Relaxed structures: TlCu3Se2

The outermost plane of Se on both faces of a (100) film of TlCu3Se2 was replaced by S or Te. The film has 24 atoms in its cell. They relaxed, at the in-plane lattice that an earlier step gave it.

A (100) film of TlCu3Se2, about 14 Å thick, relaxed in PBEsol:
24
Lattice="3.8569 0 0 0 8.4986 0 0 0 25.2042" pbc="T T F"
Se 1.928 1.275 6.457
Cu 0 2.698 6.868
Tl 1.928 6.639 7.32
Cu 0 0.723 8.126
Cu 1.928 2.663 8.49
Se 0 4.225 8.697
Se 0 7.518 9.69
Cu 1.928 0.547 9.964
Cu 0 2.343 10.207
Tl 1.928 5.331 11.033
Cu 0 0.374 11.763
Se 1.928 2.147 11.812
Cu 1.928 0.355 13.441
Se 0 7.081 13.393
Tl 0 3.897 14.171
Cu 1.928 6.885 14.997
Cu 0 0.182 15.24
Se 1.928 1.71 15.514
Se 1.928 5.003 16.507
Cu 0 6.565 16.714
Cu 1.928 0.007 17.079
Tl 0 2.588 17.885
Cu 1.928 6.53 18.336
Se 0 7.953 18.747

A (100) film of TlCu3Se2, about 14 Å thick, with S for the outermost Se, relaxed in PBEsol:
24
Lattice="3.8569 0 0 0 8.4986 0 0 0 25.2762" pbc="T T F"
S 1.928 1.314 6.67
Cu 0 2.594 6.878
Tl 1.928 6.722 7.349
Cu 0 0.687 8.185
Cu 1.928 2.654 8.529
Se 0 4.217 8.684
Se 0 7.508 9.755
Cu 1.928 0.545 10.03
Cu 0 2.362 10.243
Tl 1.928 5.276 11.014
Cu 0 0.389 11.806
Se 1.928 2.151 11.855
Se 0 7.077 13.421
Cu 1.928 0.34 13.471
Tl 0 3.952 14.262
Cu 1.928 6.866 15.033
Cu 0 0.184 15.246
Se 1.928 1.72 15.521
Se 1.928 5.011 16.592
Cu 0 6.574 16.748
Cu 1.928 0.043 17.091
Tl 0 2.506 17.928
Cu 1.928 6.634 18.399
S 0 7.914 18.606

A (100) film of TlCu3Se2, about 14 Å thick, with Te for the outermost Se, relaxed in PBEsol:
24
Lattice="3.8569 0 0 0 8.4986 0 0 0 25.2762" pbc="T T F"
Te 1.928 1.295 6.228
Cu 0 2.837 6.912
Tl 1.928 6.539 7.349
Cu 0 0.791 8.117
Cu 1.928 2.691 8.524
Se 0 4.241 8.805
Se 0 7.544 9.668
Cu 1.928 0.559 9.953
Cu 0 2.31 10.241
Tl 1.928 5.418 11.165
Cu 0 0.348 11.789
Se 1.928 2.144 11.844
Se 0 7.084 13.432
Cu 1.928 0.381 13.487
Tl 0 3.81 14.111
Cu 1.928 6.918 15.035
Cu 0 0.17 15.323
Se 1.928 1.684 15.609
Se 1.928 4.987 16.472
Cu 0 6.537 16.753
Cu 1.928 8.437 17.16
Tl 0 2.688 17.927
Cu 1.928 6.39 18.364
Te 0 7.933 19.048
